Relaxed structures: HfPdSi

In HfPdSi, every Pd atom was replaced by Fe or Pt. Each began in the structure of HfPdSi, and the atoms and the lattice relaxed within its symmetry.

HfFeSi (Pnma), relaxed in LDA (GPAW):
{"group": "Pnma", "cell": {"a": 6.258, "b": 3.917, "c": 6.77}, "sites": [["Fe", "4c", 0.156, 0.25, 0.437], ["Hf", "4c", 0.0082, 0.75, 0.1973], ["Si", "4c", 0.209, 0.75, 0.6069]]}

HfFeSi (Pnma), held on the lattice of HfPdSi, relaxed in PBEsol (VASP):
{"group": "Pnma", "cell": {"a": 6.521, "b": 3.851, "c": 7.519}, "sites": [["Fe", "4c", 0.1532, 0.25, 0.4292], ["Hf", "4c", 0.0087, 0.25, 0.7987], ["Si", "4c", 0.2122, 0.75, 0.6013]]}

HfFeSi (Pnma), held on the lattice of HfPdSi, relaxed in LDA (GPAW):
{"group": "Pnma", "cell": {"a": 6.48, "b": 3.823, "c": 7.471}, "sites": [["Fe", "4c", 0.1525, 0.25, 0.4287], ["Hf", "4c", 0.0097, 0.25, 0.7999], ["Si", "4c", 0.2127, 0.75, 0.6017]]}
